Relaxed structures: InGa2Al3N6

Shear strain was applied to InGa2Al3N6 between [1-100] and [0001]. The strain is the decrease of the right angle between them, in hundredths of a radian. Indices refer to the conventional cell of the ordered crystal (P3m1). Only the atoms relaxed in the strained cells.

InGa2Al3N6 (P3m1), +1.12% shear strain between [1-100] and [0001], relaxed in PBEsol (VASP):
{"group": "Cm", "cell": {"a": 5.543, "b": 3.2, "c": 15.634, "beta": 90.64}, "sites": [["Al", "2a", 0.1655, 0.5, 0.0085], ["Al", "2a", 0.1678, 0.5, 0.3239], ["Al", "2a", 0.3334, 0, 0.1663], ["Ga", "2a", 0.3317, 0, 0.8471], ["Ga", "2a", 0.3354, 0, 0.4859], ["In", "2a", 0.169, 0.5, 0.6676], ["N", "2a", 0.1641, 0.5, 0.8069], ["N", "2a", 0.166, 0.5, 0.1296], ["N", "2a", 0.1678, 0.5, 0.4452], ["N", "2a", 0.3315, 0, 0.9725], ["N", "2a", 0.3337, 0, 0.2873], ["N", "2a", 0.3341, 0, 0.6091]]}

InGa2Al3N6 (P3m1), +2.25% shear strain between [1-100] and [0001], relaxed in PBEsol (VASP):
{"group": "Cm", "cell": {"a": 5.543, "b": 3.2, "c": 15.635, "beta": 91.29}, "sites": [["Al", "2a", 0.1641, 0.5, 0.0085], ["Al", "2a", 0.169, 0.5, 0.3239], ["Al", "2a", 0.3332, 0, 0.1663], ["Ga", "2a", 0.3297, 0, 0.8471], ["Ga", "2a", 0.3378, 0, 0.4859], ["In", "2a", 0.1718, 0.5, 0.6677], ["N", "2a", 0.1612, 0.5, 0.8069], ["N", "2a", 0.1652, 0.5, 0.1296], ["N", "2a", 0.1693, 0.5, 0.4452], ["N", "2a", 0.3294, 0, 0.9725], ["N", "2a", 0.3342, 0, 0.2873], ["N", "2a", 0.3352, 0, 0.6091]]}

InGa2Al3N6 (P3m1), +3.38% shear strain between [1-100] and [0001], relaxed in PBEsol (VASP):
{"group": "Cm", "cell": {"a": 5.544, "b": 3.2, "c": 15.636, "beta": 91.94}, "sites": [["Al", "2a", 0.1628, 0.5, 0.0084], ["Al", "2a", 0.1702, 0.5, 0.324], ["Al", "2a", 0.3332, 0, 0.1663], ["Ga", "2a", 0.3276, 0, 0.8471], ["Ga", "2a", 0.3403, 0, 0.486], ["In", "2a", 0.1743, 0.5, 0.6677], ["N", "2a", 0.1583, 0.5, 0.8068], ["N", "2a", 0.1645, 0.5, 0.1296], ["N", "2a", 0.1708, 0.5, 0.4452], ["N", "2a", 0.3273, 0, 0.9725], ["N", "2a", 0.3346, 0, 0.2873], ["N", "2a", 0.336, 0, 0.6092]]}
